Relaxed structures: Si4Ge3C

In Si4Ge3C, every Si atom was replaced by Ti, Sn or Ta. Each began in the structure of Si4Ge3C, and the atoms and the lattice relaxed within its symmetry.

Si4Ge3C (Pm), relaxed in PBEsol (VASP) (doubtful: the result may have an error that comes from the set-up or the analysis):
{"group": "Pm", "cell": {"a": 6.43, "b": 3.701, "c": 6.524, "beta": 109.07}, "sites": [["C", "1a", 0.7459, 0, 0.3693], ["Ge", "1a", 0.8644, 0, 0.7108], ["Ge", "1b", 0.3676, 0.5, 0.7407], ["Ge", "1b", 0.7535, 0.5, 0.8866], ["Si", "1a", 0.2517, 0, 0.8861], ["Si", "1a", 0.4176, 0, 0.265], ["Si", "1b", 0.2472, 0.5, 0.3646], ["Si", "1b", 0.8521, 0.5, 0.2769]]}

Ti4Ge3C (Pm), relaxed in PBEsol (VASP) (doubtful: the result may have an error that comes from the set-up or the analysis):
{"group": "Pm", "cell": {"a": 5.834, "b": 3.591, "c": 6.652, "beta": 108.19}, "sites": [["C", "1b", 0.3315, 0.5, 0.6749], ["Ge", "1a", 0.3165, 0, 0.2466], ["Ge", "1a", 0.7411, 0, 0.2713], ["Ge", "1b", 0.0097, 0.5, 0.7633], ["Ti", "1a", 0.1529, 0, 0.5579], ["Ti", "1a", 0.9095, 0, 0.9741], ["Ti", "1b", 0.4633, 0.5, 0.9963], ["Ti", "1b", 0.5753, 0.5, 0.5157]]}

Sn4Ge3C (Pm), relaxed in PBE (GPAW) (doubtful: the result may have an error that comes from the set-up or the analysis):
{"group": "Pm", "cell": {"a": 7.244, "b": 4.147, "c": 7.433, "beta": 109.31}, "sites": [["C", "1b", 0.6039, 0.5, 0.2461], ["Ge", "1a", 0.1392, 0, 0.2515], ["Ge", "1a", 0.2448, 0, 0.6023], ["Ge", "1b", 0.2968, 0.5, 0.1532], ["Sn", "1a", 0.6195, 0, 0.7584], ["Sn", "1a", 0.7258, 0, 0.163], ["Sn", "1b", 0.1396, 0.5, 0.7606], ["Sn", "1b", 0.7303, 0.5, 0.5649]]}

Sn4Ge3C (Pm), relaxed in PBEsol (VASP) (doubtful: the result may have an error that comes from the set-up or the analysis):
{"group": "Pm", "cell": {"a": 7.144, "b": 4.089, "c": 7.356, "beta": 109.12}, "sites": [["C", "1b", 0.6037, 0.5, 0.2447], ["Ge", "1a", 0.1377, 0, 0.2508], ["Ge", "1a", 0.2454, 0, 0.6016], ["Ge", "1b", 0.2954, 0.5, 0.1525], ["Sn", "1a", 0.6213, 0, 0.7604], ["Sn", "1a", 0.7254, 0, 0.1638], ["Sn", "1b", 0.1399, 0.5, 0.7618], ["Sn", "1b", 0.7312, 0.5, 0.5644]]}

Ta4Ge3C (Pm), unstable to distortion according to a learned potential, relaxed in PBEsol (VASP) (doubtful: the result may have an error that comes from the set-up or the analysis):
{"group": "Pm", "cell": {"a": 7.019, "b": 2.89, "c": 7.071, "beta": 117.35}, "sites": [["C", "1b", 0.3131, 0.5, 0.8516], ["Ge", "1a", 0.3532, 0, 0.3699], ["Ge", "1a", 0.5068, 0, 0.0405], ["Ge", "1b", 0.9952, 0.5, 0.8485], ["Ta", "1a", 0.1317, 0, 0.5898], ["Ta", "1a", 0.9189, 0, 0.1404], ["Ta", "1b", 0.5644, 0.5, 0.7397], ["Ta", "1b", 0.7167, 0.5, 0.4197]]}
